Relaxed structures: Ge2N2O

The outermost plane of N on both faces of a (110) film of Ge2N2O was replaced by P, As or Sb. The film has 15 atoms in its cell. They relaxed, at the in-plane lattice that an earlier step gave it.

A (110) film of Ge2N2O, about 9 Å thick, relaxed in PBE (GPAW):
15
Lattice="4.9283 0 0 -2.4642 4.9264 0 0 0 20.6192" pbc="T T F"
O -1.493 4.888 6.726
N 0.62 2.846 6.787
Ge -1.046 3.236 7.148
Ge 1.188 1.438 7.782
N 2.902 2.063 8.218
N 0.405 0.888 9.411
Ge 3.807 1.847 9.827
O -0.455 3.456 10.31
Ge 1.343 0.138 10.792
N 2.869 1.097 11.209
N -2.026 4.849 12.401
Ge 3.653 0.547 12.838
Ge -1.046 3.675 13.471
N 0.62 4.065 13.833
O 3.436 2.023 13.893

A (110) film of Ge2N2O, about 9 Å thick, with P for the outermost N, relaxed in PBE (GPAW):
15
Lattice="4.9283 0 0 -2.4642 4.9264 0 0 0 20.1678" pbc="T T F"
P 0.83 2.497 5.714
Ge -1.121 2.916 6.705
O -1.699 4.463 7.302
Ge 1.288 1.247 7.6
N 3.13 1.561 7.818
N 0.675 1.453 9.38
Ge 3.785 1.785 9.567
O -1.46 3.456 10.084
Ge 1.321 0.2 10.601
N 3.139 0.532 10.788
N 0.666 0.424 12.349
Ge 3.752 0.738 12.568
O 3.229 2.448 12.866
Ge -1.121 3.995 13.462
P 0.83 4.415 14.454

A (110) film of Ge2N2O, about 9 Å thick, with As for the outermost N, relaxed in PBE (GPAW):
15
Lattice="4.9283 0 0 -2.4642 4.9264 0 0 0 20.1678" pbc="T T F"
As 0.814 2.065 5.465
Ge 3.367 2.82 6.428
O -1.032 4.243 7.352
Ge 1.276 1.075 7.645
N 3.067 1.577 7.808
N 0.617 1.371 9.372
Ge 3.755 1.819 9.518
O -1.555 3.456 10.084
Ge 1.29 0.166 10.65
N 3.081 0.614 10.796
N 0.603 0.408 12.36
Ge 3.74 0.91 12.522
O -1.032 2.668 12.816
Ge -1.562 4.092 13.74
As 0.814 4.846 14.702

A (110) film of Ge2N2O, about 9 Å thick, with Sb for the outermost N, relaxed in PBE (GPAW):
15
Lattice="4.9283 0 0 -2.4642 4.9264 0 0 0 20.1678" pbc="T T F"
Sb 0.721 2.059 5.247
Ge 3.285 2.928 6.43
O -0.681 4.328 7.067
Ge 1.224 1.03 7.623
N 2.762 2.025 7.996
N 0.263 0.781 9.203
Ge 3.741 1.898 9.561
O -0.462 3.456 10.084
Ge 1.277 0.087 10.607
N 2.727 1.204 10.965
N -2.166 4.886 12.172
Ge 3.688 0.955 12.545
O -0.681 2.583 13.101
Ge -1.643 3.983 13.738
Sb 0.721 4.852 14.921
